Relaxed structures: Nb2W2SSe7

In Nb2W2SSe7, a fraction x of the Nb atoms was replaced by Ta. Every composition used one cell of 12 atoms with 2 of these sites, and the atoms and the lattice relaxed.

TaNbW2SSe7 (Pm), relaxed in PBE+D3(BJ) (VASP):
{"group": "Pm", "cell": {"a": 5.77, "b": 3.333, "c": 12.626, "beta": 90.02}, "sites": [["Nb", "1a", 0.669, 0, 0.2509], ["S", "1b", 0.1663, 0.5, 0.6281], ["Se", "1a", 0.333, 0, 0.3862], ["Se", "1a", 0.3336, 0, 0.1154], ["Se", "1a", 0.6657, 0, 0.8778], ["Se", "1a", 0.6661, 0, 0.6152], ["Se", "1b", 0.1671, 0.5, 0.8809], ["Se", "1b", 0.8336, 0.5, 0.1144], ["Se", "1b", 0.8343, 0.5, 0.387], ["Ta", "1b", 0.1654, 0.5, 0.2507], ["W", "1a", 0.3289, 0, 0.7467], ["W", "1b", 0.837, 0.5, 0.7468]]}

Ta2W2SSe7 (Pm), relaxed in r2SCAN+D3(BJ) (VASP):
{"group": "Pm", "cell": {"a": 5.822, "b": 3.358, "c": 12.915, "beta": 90.12}, "sites": [["S", "1b", 0.1676, 0.5, 0.3677], ["Se", "1a", 0.3302, 0, 0.6164], ["Se", "1a", 0.3319, 0, 0.8823], ["Se", "1a", 0.666, 0, 0.1265], ["Se", "1a", 0.6676, 0, 0.3799], ["Se", "1b", 0.167, 0.5, 0.1235], ["Se", "1b", 0.8341, 0.5, 0.6211], ["Se", "1b", 0.8348, 0.5, 0.8781], ["Ta", "1a", 0.6579, 0, 0.7493], ["Ta", "1b", 0.1753, 0.5, 0.7495], ["W", "1a", 0.3297, 0, 0.2528], ["W", "1b", 0.8379, 0.5, 0.2529]]}

Ta2W2SSe7 (Pm), relaxed in PBE+D3(BJ) (VASP):
{"group": "Pm", "cell": {"a": 5.774, "b": 3.337, "c": 12.639, "beta": 90.03}, "sites": [["S", "1b", 0.1668, 0.5, 0.3718], ["Se", "1a", 0.3326, 0, 0.6134], ["Se", "1a", 0.3335, 0, 0.885], ["Se", "1a", 0.6658, 0, 0.1225], ["Se", "1a", 0.6666, 0, 0.3846], ["Se", "1b", 0.1672, 0.5, 0.1194], ["Se", "1b", 0.8333, 0.5, 0.8847], ["Se", "1b", 0.8337, 0.5, 0.6139], ["Ta", "1a", 0.6664, 0, 0.7491], ["Ta", "1b", 0.1677, 0.5, 0.7493], ["W", "1a", 0.3291, 0, 0.2533], ["W", "1b", 0.8373, 0.5, 0.2532]]}
